Mn2PdPtTe8 (C2/m)

Mn2PdPtTe8 was built from MnPdTe4 (P2/m) by replacing 50% of the Pd by Pt in an ordered pattern.

PBEsol: plane-wave DFT (GPAW), gave the structure
HSE06: hybrid DFT (VASP), at the PBEsol geometry
PET-OMat-S: machine-learned potential, relaxed for itself
r2SCAN: meta-GGA DFT (VASP), at the PBEsol geometry

Computing times, on virtual CPUs of a shared Intel Xeon server
Method | k-points | One run
PBEsol (GPAW) | 5×5×5 | 4.4 min on 8 CPUs
r2SCAN (VASP) | 5×5×5 | not given
HSE06 (VASP) | 3×3×3 | not given
PET-OMat-S | n/a | under 1 s on 1 CPU
PBEsol+DMFT (w2dynamics) | 6×6×6 | not given
One run is the wall time to compute the 12-atom cell from scratch, at fixed geometry with those k-points, plus any analysis of its bands, orbitals and charges, which differs between methods. DMFT's k-points and times are for primitive cells, which can have fewer atoms, and one run covers its bands and all the iterations of its loop.

The formation energy's elemental references include antiferromagnetic fcc Mn. The density of states is a broadened average over interpolated bands, and can be 20% or more from the value at the Fermi level itself. Bulk Mn2PdPtTe8 was computed with parallel spins. At its relaxed geometry under PBEsol, one antiparallel start ends about 35 meV per magnetic atom higher, and no other order was tried. The k-mesh alone can make changes of about 3% in the density of states, so its trend here is hardly resolved.

The crystal is monoclinic, C2/m (No. 12), with a = 10.771 Å, b = 7.795 Å, c = 8.667 Å, β = 127.8°. Its sites are Mn 4e (1/4, 1/4, 0); Pt 2c (0, 0, 1/2); Pd 2d (0, 1/2, 1/2); Te 8j (0.2848, 0.250, 0.324), 4i (0.0413, 0, 0.840), 4i (0.4602, 0, 0.159).

At 0 K, PET-OMat-S finds no imaginary vibration in a supercell of 48 atoms.

Property | Method and value
Formation energy (eV/atom) | PBEsol gives −0.267, PET-OMat-S gives −0.299
Spin moment per atom (μB) | PBEsol gives 0.40, HSE06 gives 0.54, r2SCAN gives 0.51
Volume per atom (Å³) | PBEsol gives 23.96, PET-OMat-S gives 25.81
Bulk modulus (GPa) | PET-OMat-S gives 43
Density of states within 0.4 eV of E_F (states/eV per atom) | PBEsol gives 0.57, r2SCAN gives 0.43

It has no band gap in PBEsol, and the states at the Fermi level are mainly Mn d and Te p. Dynamical mean-field theory (PBEsol+DMFT in w2dynamics; U = 6 eV and J = 0.76 eV on Mn d; U = 5.1 eV and J = 0.7 eV on Pd d; a static U of 2 eV on Te p) describes the paramagnet at 600 K. Such results depend on U and J, and some true Mott insulators stay metals. The paramagnet is a metal whose carriers scatter strongly off the large moments of Mn, so no mass enhancement is given. It has unscreened d moments of up to 2.9 μB.